Relaxed structures: AuCu

Biaxial strain was applied to AuCu in the (001) plane. Positive strain is tensile. The atoms and the rest of the lattice relaxed, so that the only stress is the imposed one.

AuCu (P4/mmm), -2% biaxial strain in the (001) plane, relaxed in PBE (doubtful: the k-mesh, or the interpolation on it, may be too coarse):
{"group": "P4/mmm", "cell": {"a": 2.842, "c": 3.685}, "sites": [["Au", "1a", 0, 0, 0], ["Cu", "1d", 0.5, 0.5, 0.5]]}

AuCu (P4/mmm), -1% biaxial strain in the (001) plane, relaxed in PBE (doubtful: the k-mesh, or the interpolation on it, may be too coarse):
{"group": "P4/mmm", "cell": {"a": 2.871, "c": 3.625}, "sites": [["Au", "1a", 0, 0, 0], ["Cu", "1d", 0.5, 0.5, 0.5]]}

AuCu (P4/mmm), +1% biaxial strain in the (001) plane, relaxed in PBE (doubtful: the k-mesh, or the interpolation on it, may be too coarse):
{"group": "P4/mmm", "cell": {"a": 2.929, "c": 3.514}, "sites": [["Au", "1a", 0, 0, 0], ["Cu", "1d", 0.5, 0.5, 0.5]]}

AuCu (P4/mmm), +2% biaxial strain in the (001) plane, relaxed in PBE (doubtful: the k-mesh, or the interpolation on it, may be too coarse):
{"group": "P4/mmm", "cell": {"a": 2.959, "c": 3.451}, "sites": [["Au", "1a", 0, 0, 0], ["Cu", "1d", 0.5, 0.5, 0.5]]}

AuCu (P4/mmm), +2% biaxial strain in the (001) plane, other dimensions held, relaxed in PBE (doubtful: the k-mesh, or the interpolation on it, may be too coarse):
{"group": "P4/mmm", "cell": {"a": 2.959, "c": 3.567}, "sites": [["Au", "1a", 0, 0, 0], ["Cu", "1d", 0.5, 0.5, 0.5]]}
